Relaxed structures: Hf2Ti5N7

In Hf2Ti5N7, one Ti atom in 10 (site 3 of 3) was replaced by Sn or Bi. All runs used one cell of 28 atoms, in which the atoms and the lattice relaxed.

Hf2Ti5N7 (P-1), relaxed in PBEsol:
{"group": "P-1", "cell": {"a": 3.045, "b": 6.817, "c": 7.462, "alpha": 68.3, "beta": 90.0, "gamma": 77.09}, "sites": [["Hf", "2i", 0.073, 0.8539, 0.7197], ["N", "1f", 0.5, 0, 0.5], ["N", "2i", 0.0731, 0.8537, 0.2134], ["N", "2i", 0.2153, 0.5696, 0.6406], ["N", "2i", 0.3532, 0.2939, 0.0605], ["Ti", "1d", 0.5, 0, 0], ["Ti", "2i", 0.21, 0.5797, 0.1467], ["Ti", "2i", 0.3518, 0.2964, 0.5743]]}

Hf2Ti5N7 (P-1), relaxed in r2SCAN+SOC:
{"group": "P-1", "cell": {"a": 3.064, "b": 6.868, "c": 7.511, "alpha": 68.22, "beta": 90.0, "gamma": 77.11}, "sites": [["Hf", "2i", 0.0729, 0.854, 0.7195], ["N", "1f", 0.5, 0, 0.5], ["N", "2i", 0.0726, 0.8546, 0.2138], ["N", "2i", 0.2148, 0.5705, 0.6413], ["N", "2i", 0.3538, 0.2926, 0.0623], ["Ti", "1d", 0.5, 0, 0], ["Ti", "2i", 0.2091, 0.5815, 0.1464], ["Ti", "2i", 0.351, 0.298, 0.5744]]}

Sn substituting for Ti (site 3 of 3) in Hf2Ti5N7 (P-1), 1 in 10, relaxed in PBEsol:
{"group": "P-1", "cell": {"a": 6.17, "b": 6.863, "c": 8.096, "alpha": 115.03, "beta": 100.93, "gamma": 102.98}, "sites": [["Hf", "2i", 0.0667, 0.5669, 0.7158], ["Hf", "2i", 0.4269, 0.4353, 0.2847], ["N", "2i", 0.0368, 0.792, 0.3609], ["N", "2i", 0.105, 0.3524, 0.0619], ["N", "2i", 0.1768, 0.932, 0.7839], ["N", "2i", 0.2509, 0.4988, 0.5013], ["N", "2i", 0.3194, 0.0672, 0.216], ["N", "2i", 0.3964, 0.6442, 0.9389], ["N", "2i", 0.4613, 0.2093, 0.6428], ["Sn", "1d", 0.5, 0, 0], ["Ti", "1a", 0, 0, 0], ["Ti", "2i", 0.1398, 0.1314, 0.433], ["Ti", "2i", 0.2049, 0.7148, 0.1473], ["Ti", "2i", 0.268, 0.2743, 0.8477], ["Ti", "2i", 0.3539, 0.8666, 0.5607]]}

Sn substituting for Ti (site 3 of 3) in Hf2Ti5N7 (P-1), 1 in 10, relaxed in r2SCAN+SOC:
{"group": "P-1", "cell": {"a": 6.206, "b": 6.905, "c": 8.142, "alpha": 114.98, "beta": 100.94, "gamma": 102.97}, "sites": [["Hf", "2i", 0.0665, 0.5671, 0.7156], ["Hf", "2i", 0.4275, 0.4363, 0.2852], ["N", "2i", 0.0357, 0.7896, 0.3608], ["N", "2i", 0.1061, 0.3536, 0.064], ["N", "2i", 0.1788, 0.9316, 0.7854], ["N", "2i", 0.2508, 0.4985, 0.501], ["N", "2i", 0.3207, 0.068, 0.2145], ["N", "2i", 0.3964, 0.646, 0.9367], ["N", "2i", 0.4614, 0.2111, 0.6431], ["Sn", "1d", 0.5, 0, 0], ["Ti", "1a", 0, 0, 0], ["Ti", "2i", 0.1387, 0.1286, 0.4317], ["Ti", "2i", 0.204, 0.716, 0.1471], ["Ti", "2i", 0.266, 0.2732, 0.848], ["Ti", "2i", 0.3536, 0.869, 0.5603]]}

Bi substituting for Ti (site 3 of 3) in Hf2Ti5N7 (P-1), 1 in 10, relaxed in PBEsol:
{"group": "P-1", "cell": {"a": 6.216, "b": 6.911, "c": 8.144, "alpha": 114.86, "beta": 100.92, "gamma": 102.99}, "sites": [["Bi", "1d", 0.5, 0, 0], ["Hf", "2i", 0.0644, 0.5658, 0.7139], ["Hf", "2i", 0.4283, 0.4389, 0.2858], ["N", "2i", 0.038, 0.7909, 0.3591], ["N", "2i", 0.1044, 0.3521, 0.0635], ["N", "2i", 0.1569, 0.9229, 0.7711], ["N", "2i", 0.2523, 0.5016, 0.5027], ["N", "2i", 0.3096, 0.074, 0.2295], ["N", "2i", 0.3874, 0.6206, 0.9309], ["N", "2i", 0.4639, 0.2092, 0.6448], ["Ti", "1a", 0, 0, 0], ["Ti", "2i", 0.1407, 0.1303, 0.4342], ["Ti", "2i", 0.2039, 0.7139, 0.1458], ["Ti", "2i", 0.2637, 0.2735, 0.8473], ["Ti", "2i", 0.3534, 0.8678, 0.5599]]}
